Relaxed structures: LaBO3

Films of LaBO3 with (010) faces were cut to different thicknesses. Each has the bulk's composition, and bare surfaces. The in-plane lattice was held at the bulk's, and all atoms relaxed.

The (010) surface of LaBO3 (P21/m), 5.1 Å film, relaxed in PBE (Quantum ESPRESSO):
10
Lattice="6.4355 -0.0077 0 -1.327 3.9855 0 0 0 17.9533" pbc="T T F"
O -0.828 3.632 6.666
B 1.337 0.078 7.624
O 2.087 1.235 7.686
La 4.131 2.392 7.926
O -0.04 3.37 8.899
O 5.149 0.608 9.054
La 0.977 1.586 10.028
O 3.022 2.743 10.267
B 3.771 3.9 10.329
O 5.937 0.346 11.287

The (010) surface of LaBO3 (P21/m), 7.7 Å film, relaxed in PBE (Quantum ESPRESSO):
15
Lattice="6.4355 -0.0077 0 -1.327 3.9855 0 0 0 20.5178" pbc="T T F"
O -0.8 3.846 6.719
B 1.455 0.109 7.685
O 2.286 1.204 7.783
La 4.361 2.315 7.846
O 0.088 3.263 8.853
O 5.254 0.497 9.065
La 1.131 1.496 10.259
O 3.315 2.534 10.259
B 3.647 3.867 10.259
O 5.254 0.497 11.453
O 0.088 3.263 11.664
O 2.286 1.204 12.735
La 4.361 2.315 12.671
B 1.455 0.109 12.832
O -0.8 3.846 13.799

The (010) surface of LaBO3 (P21/m), 10.3 Å film, relaxed in PBE (Quantum ESPRESSO):
20
Lattice="6.4355 -0.0077 0 -1.327 3.9855 0 0 0 23.0823" pbc="T T F"
O -1.031 3.862 6.703
B 1.214 0.142 7.668
O 2.03 1.25 7.783
La 4.101 2.385 7.882
O -0.151 3.306 8.846
O 5.022 0.563 9.074
La 0.906 1.539 10.198
O 3.06 2.631 10.302
B 3.44 3.951 10.3
O 5.113 0.606 11.459
O -0.004 3.372 11.623
B 1.668 0.026 12.782
O 2.048 1.347 12.78
La 4.202 2.439 12.885
O 0.087 3.415 14.008
O 5.26 0.672 14.237
La 1.008 1.593 15.201
O 3.078 2.728 15.3
B 3.895 3.836 15.414
O 6.139 0.116 16.379
